Relaxed structures: Zr2CoGa3

Films of Zr2CoGa3 with (10-10) faces were cut to different thicknesses. Each has the bulk's composition, and bare surfaces. Indices refer to the conventional cell of the ordered crystal (P63/mmc). The in-plane lattice was held at the bulk's, and all atoms relaxed.

Zr2CoGa3 (P63/mmc), relaxed in PBEsol:
{"group": "P6_3/mmc", "cell": {"a": 5.186, "c": 8.04}, "sites": [["Co", "2a", 0, 0, 0], ["Ga", "6h", 0.1661, 0.3322, 0.75], ["Zr", "4f", "1/3", "2/3", 0.0634]]}

The (10-10) surface of Zr2CoGa3 (P63/mmc), 4.5 Å film, spin-polarized, relaxed in r2SCAN:
12
Lattice="5.2139 0 0 0 8.1164 0 0 0 15.9945" pbc="T T F"
Ga 2.607 2.029 6.351
Zr 0 0.42 6.606
Zr 0 3.638 6.606
Ga 1.303 6.087 7.293
Ga 3.911 6.087 7.293
Co 2.607 0 7.997
Co 2.607 4.058 7.997
Ga 1.303 2.029 8.702
Ga 3.911 2.029 8.702
Zr 0 4.478 9.388
Zr 0 7.696 9.388
Ga 2.607 6.087 9.643

The (10-10) surface of Zr2CoGa3 (P63/mmc), 4.5 Å film, spin-polarized, relaxed in PBEsol:
12
Lattice="5.1861 0 0 0 8.0397 0 0 0 15.9945" pbc="T T F"
Ga 2.593 2.01 6.389
Zr 0 0.458 6.613
Zr 0 3.562 6.613
Ga 1.303 6.03 7.251
Ga 3.884 6.03 7.251
Co 2.593 0 7.997
Co 2.593 4.02 7.997
Ga 1.303 2.01 8.744
Ga 3.884 2.01 8.744
Zr 0 4.478 9.381
Zr 0 7.581 9.381
Ga 2.593 6.03 9.605

The (10-10) surface of Zr2CoGa3 (P63/mmc), 9.0 Å film, relaxed in r2SCAN:
24
Lattice="5.2139 0 0 0 8.1164 0 0 0 20.4862" pbc="T T F"
Ga 2.607 2.029 6.343
Zr 0 0.504 6.61
Zr 0 3.554 6.61
Ga 1.282 6.087 7.22
Ga 3.932 6.087 7.22
Co 2.607 4.099 7.932
Co 2.607 8.076 7.932
Ga 1.324 2.029 8.693
Ga 3.889 2.029 8.693
Zr 0 4.564 9.546
Ga 2.607 6.087 9.479
Zr 0 7.611 9.546
Zr 2.607 0.506 10.94
Zr 2.607 3.553 10.94
Ga 0 2.029 11.007
Ga 1.282 6.087 11.793
Ga 3.931 6.087 11.793
Co 0 0.041 12.554
Co 0 4.017 12.554
Ga 1.325 2.029 13.266
Ga 3.889 2.029 13.266
Zr 2.607 4.563 13.876
Zr 2.607 7.612 13.876
Ga 0 6.087 14.143

The (10-10) surface of Zr2CoGa3 (P63/mmc), 9.0 Å film, relaxed in PBEsol:
24
Lattice="5.1861 0 0 0 8.0397 0 0 0 20.4862" pbc="T T F"
Ga 2.593 2.01 6.363
Zr 0 0.506 6.656
Zr 0 3.513 6.656
Ga 1.274 6.03 7.217
Ga 3.912 6.03 7.217
Co 2.593 4.058 7.933
Co 2.593 8.001 7.933
Ga 1.317 2.01 8.715
Ga 3.87 2.01 8.715
Ga 2.593 6.03 9.478
Zr 0 4.525 9.559
Zr 0 7.534 9.559
Zr 2.593 0.506 10.928
Zr 2.593 3.514 10.928
Ga 0 2.01 11.008
Ga 1.277 6.03 11.771
Ga 3.91 6.03 11.771
Co 0 0.038 12.554
Co 0 3.981 12.554
Ga 1.319 2.01 13.269
Ga 3.867 2.01 13.269
Zr 2.593 4.526 13.83
Zr 2.593 7.533 13.83
Ga 0 6.03 14.123

The (10-10) surface of Zr2CoGa3 (P63/mmc), 13.5 Å film, relaxed in r2SCAN:
36
Lattice="5.2139 0 0 0 8.1164 0 0 0 24.9779" pbc="T T F"
Ga 2.607 2.029 6.326
Zr 0 0.508 6.588
Zr 0 3.55 6.588
Ga 1.281 6.087 7.206
Ga 3.932 6.087 7.206
Co 2.607 4.095 7.926
Co 2.607 8.079 7.926
Ga 1.329 2.029 8.678
Ga 3.885 2.029 8.678
Zr 0 4.554 9.522
Ga 2.607 6.087 9.465
Zr 0 7.62 9.522
Zr 2.607 0.518 10.977
Ga 0 2.029 10.989
Zr 2.607 3.541 10.977
Ga 1.303 6.087 11.742
Ga 3.911 6.087 11.742
Co 0 0 12.489
Co 0 4.058 12.489
Ga 1.303 2.029 13.236
Ga 3.911 2.029 13.236
Zr 2.607 4.576 14
Ga 0 6.087 13.989
Zr 2.607 7.599 14
Zr 0 0.496 15.456
Ga 2.607 2.029 15.513
Zr 0 3.562 15.456
Ga 1.329 6.087 16.299
Ga 3.885 6.087 16.299
Co 2.607 0.037 17.052
Co 2.607 4.021 17.052
Ga 1.281 2.029 17.772
Ga 3.932 2.029 17.772
Zr 0 4.566 18.39
Zr 0 7.609 18.39
Ga 2.607 6.087 18.652

The (10-10) surface of Zr2CoGa3 (P63/mmc), 13.5 Å film, relaxed in PBEsol:
36
Lattice="5.1861 0 0 0 8.0397 0 0 0 24.9779" pbc="T T F"
Ga 2.593 2.01 6.361
Zr 0 0.51 6.644
Zr 0 3.51 6.644
Ga 1.274 6.03 7.213
Ga 3.913 6.03 7.213
Co 2.593 4.055 7.936
Co 2.593 8.005 7.936
Ga 1.322 2.01 8.716
Ga 3.864 2.01 8.716
Zr 0 4.517 9.537
Ga 2.593 6.03 9.474
Zr 0 7.543 9.537
Zr 2.593 0.512 10.982
Ga 0 2.01 10.994
Zr 2.593 3.508 10.982
Ga 1.299 6.03 11.745
Ga 3.888 6.03 11.745
Co 0 0 12.489
Co 0 4.02 12.489
Ga 1.299 2.01 13.232
Ga 3.888 2.01 13.232
Zr 2.593 4.532 13.996
Ga 0 6.03 13.984
Zr 2.593 7.528 13.996
Zr 0 0.497 15.44
Zr 0 3.523 15.44
Ga 2.593 2.01 15.504
Ga 1.322 6.03 16.261
Ga 3.864 6.03 16.261
Co 2.593 0.035 17.042
Co 2.593 3.985 17.042
Ga 1.274 2.01 17.765
Ga 3.913 2.01 17.765
Zr 0 4.53 18.334
Zr 0 7.529 18.334
Ga 2.593 6.03 18.616
